Crystal record: VPd6Au2 (C2/m)

This crystal was built from CrPd6Au2 (C2/m) by replacing Cr by V.

Method
Structure relaxed by PBEsol in our DFT code. Also run on that structure: r2SCAN (VASP). Relaxed separately: the hybrid HSE06 (our DFT code) and the machine-learned potential MACE-MPA-0.

Computing times, on virtual CPUs of a shared AMD EPYC server
Method | k-points | One run
PBEsol (our DFT code) | 10×10×4 | 1.7 min on 2 CPUs
r2SCAN (VASP) | 10×10×4 | not given
HSE12s (our DFT code) | 10×10×4 | 3.1 min on 16 CPUs
HSE06 (our DFT code) | 10×10×4 | 2.4 min on 16 CPUs
MACE-MPA-0 | n/a | under 1 s on 1 CPU
PBEsol+DMFT (w2dynamics) | 10×10×4 | not given
One run is the wall time to compute the 9-atom cell from scratch, at fixed geometry with those k-points, plus any analysis of its bands, orbitals and charges, which differs between methods. DMFT's k-points and times are for primitive cells, which can have fewer atoms, and one run covers its bands and all the iterations of its loop.

HSE06 tends to make a metal's bands too wide and its moments too large, so a GGA is often nearer to measurement. The density of states is a broadened average over interpolated bands, and can be 20% or more from the value at the Fermi level itself. Bulk VPd6Au2 was computed with parallel spins. At its relaxed geometry under PBEsol, the lower of two antiparallel starts ends within 15 meV per magnetic atom, so the true order is left open.

Structure
The crystal is monoclinic (C2/m). Its primitive cell in POSCAR format:
VPd6Au2
1.0
4.3546 -1.9611 -0.0205
4.3546 1.9611 -0.0205
-2.5422 0 7.8305
V Pd Au
1 6 2
Direct
0 0 0
0.0005 0.0005 0.6743
0.9995 0.9995 0.3257
0.3339 0.3339 0.107
0.6661 0.6661 0.893
0.3356 0.3356 0.4448
0.6644 0.6644 0.5552
0.3355 0.3355 0.78
0.6645 0.6645 0.22

Properties
Property | Method and value
Formation energy (eV/atom) | PBEsol gives −0.152, MACE-MPA-0 gives −0.138
Spin moment per atom (μB) | PBEsol gives 0.09, HSE06 gives 0.22, r2SCAN gives 0.19
Volume per atom (Å³) | PBEsol gives 14.84, MACE-MPA-0 gives 15.73
Bulk modulus (GPa) | MACE-MPA-0 gives 153
Density of states at E_F (states/eV per atom) | PBEsol gives 0.99, HSE06 gives 0.29, r2SCAN gives 0.83

It has no band gap in PBEsol, and the states at the Fermi level are mainly Pd d and V d. It has none in HSE12s or HSE06 either. The hybrid HSE12s in our DFT code disagrees on the spin moment per atom, giving 0.39 μB. Dynamical mean-field theory (PBEsol+DMFT in w2dynamics; U = 5.1 eV and J = 0.7 eV on Pd d; U = 4.9 eV and J = 0.64 eV on V d) describes the paramagnet at 600 K. Such results depend on U and J. The paramagnet is a metal whose quasiparticles are damped, so its mass enhancement is rough. It has a mass enhancement of 1.8 and unscreened d moments of up to 1.4 μB.

Stability
At 0 K, MACE-MPA-0 finds no imaginary vibration in a supercell of 72 atoms.